Computed properties of Ba2SO5 (C2)

This crystal was built from BaO3 (Aea2) by replacing 16.7% of the O by S in an ordered pattern.

VASP relaxed the cell in HSE06, with PBE PAW potentials (O, S, Ba_sv_GW), a 520 eV cutoff, Gaussian smearing of 0.02 eV, 25% exact exchange screened at 0.2 1/Å, and energies, forces and stresses corrected to twice the k-points along each axis by r2SCAN's change. That geometry also served for MN15-L (VASP). A copy was also relaxed with r2SCAN (VASP) and the machine-learned potential MACE-MPA-0.

Computing times, on virtual CPUs of a shared AMD EPYC server
Method | k-points | One run
HSE06 (VASP) | 3×3×3 | 5.7 min on 4 CPUs
r2SCAN (VASP) | 5×6×6 | 3 min on 1 CPU
MN15-L (VASP) | 5×6×6 | 24 min on 2 CPUs
DD-PBE0 (VASP) | 3×3×3 | 2.5 min on 6 CPUs
MACE-MPA-0 | n/a | under 1 s on 1 CPU
One run is the wall time to compute the 8-atom cell from scratch, at fixed geometry with those k-points, plus any analysis of its bands, orbitals and charges, which differs between methods. One run of DD-PBE0 (VASP) leaves out the run for its permittivity. Semilocal runs correct the energies, forces and stresses of HSE06 (VASP) for a coarse k-mesh, and a single run's time leaves them out.

The formation energy's elemental references include the S8 molecule. MN15-L is a nonseparable meta-GGA of the Minnesota family, fitted mostly to molecules. MN15-L typically makes a semiconductor's gap 0.5 eV too narrow. The HSE06 k-mesh is coarse, which can put its gap about 0.05 eV off.

The crystal is monoclinic (C2). Its primitive cell in extended XYZ format, in Å:
8
Lattice="6.4572 -0.0654 0 -0.0388 3.3363 3.405 0.0388 -3.3363 3.405" pbc="T T T"
S 0 0 3.194
O 3.229 -0.033 6.731
O 0.854 0.931 4.148
O 5.603 -0.997 4.148
O 2.478 -2.504 4.164
O 3.979 2.439 4.164
Ba 0 0 6.702
Ba 3.229 -0.033 3.248

Property | HSE06 | r2SCAN | MACE-MPA-0 | MN15-L
Band gap (eV) | 3.32 | 2.06 | n/a | 2.00
Formation energy (eV/atom) | −1.683 | −1.792 | −1.774 | n/a
Volume per atom (Å³) | 18.34 | 18.26 | 18.64 | n/a
Harmonic-mean electron mass (m_e) | n/a | 1.345 | n/a | 1.319
Harmonic-mean hole mass (m_e) | n/a | 2.05 | n/a | 2.05

In GPAW, PBEsol gives a harmonic-mean electron mass of 1.192 m_e (while in VASP it gives 1.312 m_e). The hybrid DD-PBE0 in the program VASP disagrees on the band gap, giving 4.37 eV.

At 0 K, PBEsol in the program VASP finds it unstable against strain.